Trigonal TlPrS2 from first principles

This crystal was built from KPrS2 (R-3m) by replacing K by Tl.

How was it computed?
VASP relaxed the cell in PBEsol, with PBE PAW potentials (S, Pr, Tl_d), a 520 eV cutoff, Gaussian smearing of 0.1 eV. That geometry also served for PBEsol+SOC (VASP). A copy was also relaxed with the machine-learned potential MACE-MPA-0.

Computing times, on virtual CPUs of a shared AMD EPYC server
Method | k-points | One run
PBEsol (VASP) | 11×11×11 | 5.4 min on 12 CPUs
PBEsol+SOC (VASP) | 11×11×11 | 8.1 min on 16 CPUs
HSE06 (VASP) | 6×6×6 | 55 min on 16 CPUs
MACE-MPA-0 | n/a | under 1 s on 1 CPU
One run is the wall time to compute the 4-atom cell from scratch, at fixed geometry with those k-points, plus any analysis of its bands, orbitals and charges, which differs between methods.

The formation energy's elemental references include the S8 molecule. PBEsol: Without U the 4f levels lie too near the Fermi level. PBEsol+SOC: Without U the 4f levels lie too near the Fermi level; the spins' axis needn't be the easy one; such a functional's orbital moments tend to be too small, by 30 to 50% in metallic Fe and Co and several times over in CoO; the orbital moments and any gap depend on which of an open shell's states the run finds, which needn't be the lowest. The spins were started parallel, and another order may lie lower.

What does the calculation predict?
Property | Method and value
Formation energy (eV/atom) | PBEsol gives −1.416, MACE-MPA-0 gives −1.455
Spin moment per atom (μB) | PBEsol gives 0.50, PBEsol+SOC gives 0.49
Volume per atom (Å³) | PBEsol gives 26.49, MACE-MPA-0 gives 29.08
Bulk modulus (GPa) | MACE-MPA-0 gives 38

It has no band gap in PBEsol, and the states at the Fermi level are mainly Pr f.

What is known of its stability?
At 0 K, MACE-MPA-0 finds no imaginary vibration in a supercell of 16 atoms.

Where are the atoms?
The crystal is trigonal (R-3m). Its primitive cell in extended XYZ format, in Å:
4
Lattice="-2.044 3.5402 0 -2.044 -3.5402 0 2.044 -1.1801 7.3224" pbc="T T T"
S 0 0 5.16
S -2.044 -1.18 2.162
Tl 0 0 0
Pr 0 -2.36 3.661